Relaxed structures: MgCCo3

In MgCCo3, the spins of the Co atoms were started parallel, alternating in sign from one plane of Co to the next, or absent. The atoms, the lattice and the sizes of the moments relaxed in each state.

MgCCo3 (Pm-3m), spins ferromagnetic, relaxed in PBE (VASP):
{"group": "Pm-3m", "cell": {"a": 3.771}, "sites": [["C", "1b", 0.5, 0.5, 0.5], ["Co", "3c", 0, 0.5, 0.5], ["Mg", "1a", 0, 0, 0]]}

MgCCo3 (Pm-3m), spins alternating (111) planes, relaxed in PBE (VASP):
{"group": "Pm-3m", "cell": {"a": 3.768}, "sites": [["C", "1b", 0.5, 0.5, 0.5], ["Co", "3c", 0, 0.5, 0.5], ["Mg", "1a", 0, 0, 0]]}

MgCCo3 (Pm-3m), no spin, relaxed in PBE (VASP):
{"group": "Pm-3m", "cell": {"a": 3.768}, "sites": [["C", "1b", 0.5, 0.5, 0.5], ["Co", "3c", 0, 0.5, 0.5], ["Mg", "1a", 0, 0, 0]]}
